Relaxed structures: WN

In WN, every W atom was replaced by V, Nb, Mo or Ta. Each began in the structure of WN, and the atoms and the lattice relaxed within its symmetry.

VN (P-6m2), held on the lattice of WN, relaxed in PBEsol (VASP):
{"group": "P-6m2", "cell": {"a": 2.843, "c": 2.886}, "sites": [["N", "1e", "2/3", "1/3", 0], ["V", "1b", 0, 0, 0.5]]}
